Crystal record: Cd8S6TeSe (Pm)

Cd8S6TeSe was built from Cd4S3Te (R3m) by replacing 50% of the Te by Se in an ordered pattern.

VASP relaxed the cell in HSE06, with PBE PAW potentials (S, Se, Cd, Te_GW), a 450 eV cutoff, Gaussian smearing of 0.02 eV, 25% exact exchange screened at 0.2 1/Å, and energies, forces and stresses corrected to twice the k-points along each axis by r2SCAN's change. That geometry also served for evGW0@r2SCAN (VASP).

Computing times, on virtual CPUs of a shared AMD EPYC server
Method | k-points | One run
HSE06 (VASP) | 3×2×1 | 5.3 min on 4 CPUs
r2SCAN (VASP) | 6×4×2 | 2.9 min on 6 CPUs
SCAN (VASP) | 6×4×2 | 13 min on 4 CPUs
TM (VASP) | 6×4×2 | 7.2 min on 2 CPUs
PBE0 (VASP) | 4×2×1 | 2.8 min on 12 CPUs
evGW0@r2SCAN (VASP) | 3×2×1 | 43 min on 16 CPUs
One run is the wall time to compute the 16-atom cell from scratch, at fixed geometry with those k-points, plus any analysis of its bands, orbitals and charges, which differs between methods. Semilocal runs correct the energies, forces and stresses of HSE06 (VASP) for a coarse k-mesh, and a single run's time leaves them out.

The evGW0@r2SCAN gap is rough, as its basis and k-mesh aren't fully converged. Spin-orbit coupling is left out of the properties listed below, though the crystal holds Te. The formation energy's elemental references include the S8 molecule. Optical values are for the mean permittivity over polarisations, from direct transitions, broadened by 0.1 eV or more, and lack excitons, local fields and phonons. They have a k-mesh of their own, which can leave them a few per cent off. For evGW0@r2SCAN they come from the transitions of r2SCAN, all moved by the difference between the direct gaps, which can jump by a few tenths of an eV where that gap changes its k-point or its bands. For HSE06 they come from its own bands, often on a coarser mesh. The onset of absorption is not the band gap. In tests on known crystals, it was typically 23% too low in PBEsol and 8% too low in r2SCAN, but 9% too high with the hybrid HSE06. The HSE06 k-mesh is coarse, which can put its gap about 0.1 eV off.

Property | Method and value
Band gap (eV) | HSE06 gives 1.06, evGW0@r2SCAN gives 1.19
Formation energy (eV/atom) | HSE06 gives −0.704
Volume per atom (Å³) | HSE06 gives 27.08
Onset of strong absorption (10 per μm), in eV | HSE06 gives 3.42, evGW0@r2SCAN gives 3.34

In HSE06 the gap is direct in this ordered cell; the valence edge is mainly Te p; the conduction edge is mainly Cd s and S s. LDA in the program VASP disagrees on the band gap, giving 0.04 eV. PBEsol in the program GPAW disagrees on the band gap, giving 0.10 eV.

At 0 K, the machine-learned potential PET-MAD-S 1.6 finds no imaginary vibration in a supercell of 32 atoms.

The crystal is monoclinic, Pm (No. 6), with a = 7.347 Å, b = 4.244 Å, c = 14.110 Å, β = 100.0°. Its sites are S 1a (0.061, 0, 0.1778), 1b (0.556, 1/2, 0.1744), 1b (0.056, 1/2, 0.6593), 1a (0.550, 0, 0.6576), 1a (0.806, 0, 0.4166), 1b (0.306, 1/2, 0.4179); Cd 1a (0.011, 0, 0.9955), 1b (0.484, 1/2, 0.9908), 1a (0.240, 0, 0.7210), 1b (0.738, 1/2, 0.7111), 1b (0.992, 1/2, 0.4750), 1a (0.491, 0, 0.4742), 1a (0.743, 0, 0.2318), 1b (0.245, 1/2, 0.2349); Se 1a (0.305, 0, 0.9142); Te 1b (0.804, 1/2, 0.9128).